Relaxed structures: Ca2TiSiO6

A uniaxial stress strained Ca2TiSiO6 along [001]. Positive strain is tensile. The atoms and the rest of the lattice relaxed, so that the only stress is the imposed one.

Ca2TiSiO6 (P4/mmm), -0.75% uniaxial strain along [001], relaxed in PBE (VASP):
{"group": "P4/mmm", "cell": {"a": 5.267, "c": 3.784}, "sites": [["Ca", "2e", 0, 0.5, 0.5], ["O", "1b", 0, 0, 0.5], ["O", "1d", 0.5, 0.5, 0.5], ["O", "4j", 0.2382, 0.2382, 0], ["Si", "1a", 0, 0, 0], ["Ti", "1c", 0.5, 0.5, 0]]}

Ca2TiSiO6 (P4/mmm), -1.5% uniaxial strain along [001], relaxed in PBE (VASP):
{"group": "P4/mmm", "cell": {"a": 5.277, "c": 3.756}, "sites": [["Ca", "2e", 0, 0.5, 0.5], ["O", "1b", 0, 0, 0.5], ["O", "1d", 0.5, 0.5, 0.5], ["O", "4j", 0.2383, 0.2383, 0], ["Si", "1a", 0, 0, 0], ["Ti", "1c", 0.5, 0.5, 0]]}

Ca2TiSiO6 (P4/mmm), -2.25% uniaxial strain along [001], relaxed in PBE (VASP):
{"group": "P4/mmm", "cell": {"a": 5.287, "c": 3.727}, "sites": [["Ca", "2e", 0, 0.5, 0.5], ["O", "1b", 0, 0, 0.5], ["O", "1d", 0.5, 0.5, 0.5], ["O", "4j", 0.2383, 0.2383, 0], ["Si", "1a", 0, 0, 0], ["Ti", "1c", 0.5, 0.5, 0]]}

Ca2TiSiO6 (P4/mmm), -2.25% uniaxial strain along [001], other dimensions held, relaxed in PBE (VASP):
{"group": "P4/mmm", "cell": {"a": 5.257, "c": 3.727}, "sites": [["Ca", "2e", 0, 0.5, 0.5], ["O", "1b", 0, 0, 0.5], ["O", "1d", 0.5, 0.5, 0.5], ["O", "4j", 0.2383, 0.2383, 0], ["Si", "1a", 0, 0, 0], ["Ti", "1c", 0.5, 0.5, 0]]}
